Tetragonal MgAgZn2 from first principles

This crystal was built from MgPdZn2 (I4/mmm) by replacing Pd by Ag.

How was it computed?
Structure relaxed by r2SCAN in our DFT code. Relaxed separately: the hybrid HSE06 (our DFT code).

Computing times, on virtual CPUs of a shared AMD EPYC server
Method | k-points | One run
r2SCAN (our DFT code) | 11×11×11 | 32 s on 1 CPU
rSCAN (GPAW) | 11×11×11 | not given
HSE06 (our DFT code) | 9×9×9 | 47 s on 4 CPUs
One run is the wall time to compute the 4-atom cell from scratch, at fixed geometry with those k-points, plus any analysis of its bands, orbitals and charges, which differs between methods.

The plasma energy is the unscreened one, from the bands' slopes on the Fermi surface, which was sampled on a fine grid of its own, and not on the k-mesh. It is not the plasmon's energy, which is shifted by transitions between bands. Among metals that have been measured, Drude fits to optical data mostly come within 10% of such values for simple and noble metals. They are up to about 40% lower for transition metals and their compounds, and lower still for strongly correlated ones. The mean over directions is a root mean square. The resistivity is only the part that phonons cause in a perfect, ordered crystal, by the Boltzmann equation with harmonic phonons and no thermal expansion. In tests, half of 74 compounds measured 1.1 to 2 times r2SCAN's value, or 1.2 to 2.1 times PBEsol's, in part from their defects. A quarter measured more, carbides often several times as much, and a few about a third less than was computed. The mean over directions is the inverse of the mean conductivity, and is near a polycrystal's value. HSE06 tends to make a metal's bands too wide and its moments too large, so a GGA is often nearer to measurement.

Where are the atoms?
The crystal is tetragonal (I4/mmm). Its primitive cell in JSON:
{"lattice_angstrom": [[0.0, -4.0247, 0.0], [-4.0247, 0.0, 0.0], [2.0124, -2.0124, -3.9561]], "species": ["Mg", "Zn", "Zn", "Ag"], "fractional": [[0.0, 0.0, 0.0], [0.75, 0.75, 0.5], [0.25, 0.25, 0.5], [0.5, 0.5, 0.0]]}

What does the calculation predict?
Method | Formation energy (eV/atom) | Volume per atom (Å³) | Resistivity from phonons at 300 K (mean over directions), in μΩ cm | Drude plasma energy (mean over directions), in eV
r2SCAN | −0.066 | 16.02 | 7.34 | 7.48
HSE06 | −0.080 | 16.64 | n/a | n/a

It has no band gap in r2SCAN. It has none in HSE06 either.

What is known of its stability?
At 0 K, r2SCAN finds no imaginary vibration in a supercell of 256 atoms.